Computed properties of K2LiAg3V2O8 (P-4)

This crystal was modelled from KAg2VO4 (I-42m) by replacing 25% of the Ag by Li in an ordered pattern.

How was it computed?
Structure relaxed by HSE06 in the program VASP. Also run on that structure: PBEsol+U (VASP; U = 4 eV on V d). Relaxed separately: r2SCAN (VASP).

Computing times, on virtual CPUs of a shared Intel Xeon server
Method | k-points | One run
HSE06 (VASP) | 3×3×2 | 12 min on 16 CPUs
r2SCAN (VASP) | 4×4×3 | 4.5 min on 2 CPUs
PBEsol+U (VASP) | 4×4×3 | 4.3 min on 1 CPU
LAK (VASP) | 4×4×3 | 8.8 min on 1 CPU
TASK (VASP) | 4×4×3 | 33 min on 1 CPU
One run is the wall time to compute the 16-atom cell from scratch, at fixed geometry with those k-points, plus any analysis of its bands, orbitals and charges, which differs between methods. Semilocal runs correct the energies, forces and stresses of HSE06 (VASP) for a coarse k-mesh, and a single run's time leaves them out.

The HSE06 k-mesh is coarse, which can put its gap about 0.05 eV off.

Where are the atoms?
The crystal is tetragonal (P-4). Its primitive cell in extended XYZ format, in Å:
16
Lattice="0 5.5553 0 5.5553 0 0 0 0 -7.8829" pbc="T T T"
O 0.87 1.092 -5.082
O 3.736 3.801 -0.837
O 1.023 4.597 -3.105
O 3.87 1.907 -6.742
O 1.819 1.754 -0.837
O 4.685 4.463 -5.082
O 4.532 0.959 -3.105
O 1.685 3.648 -6.742
K 0 0 -7.732
K 2.778 2.778 -4.092
V 0 0 -4.089
V 2.778 2.778 -7.735
Li 0 2.778 -5.912
Ag 2.778 0 -1.971
Ag 2.778 0 -5.912
Ag 0 2.778 -1.971

What does the calculation predict?
Property | Method and value
Band gap (eV) | HSE06 gives 3.34, r2SCAN gives 2.02, PBEsol+U gives 1.68
Formation energy (eV/atom) | HSE06 gives −1.762, r2SCAN gives −1.868
Volume per atom (Å³) | HSE06 gives 15.20, r2SCAN gives 14.62
Harmonic-mean electron mass (m_e) | HSE06 gives 0.839, r2SCAN gives 0.961, PBEsol+U gives 0.878

TASK in the program VASP disagrees on the harmonic-mean electron mass, giving 1.273 m_e.

What is known of its stability?
At 0 K, the machine-learned potential MACE-MPA-0+D3(BJ) finds it unstable, with imaginary vibration at the zone centre (down to 32i cm⁻¹).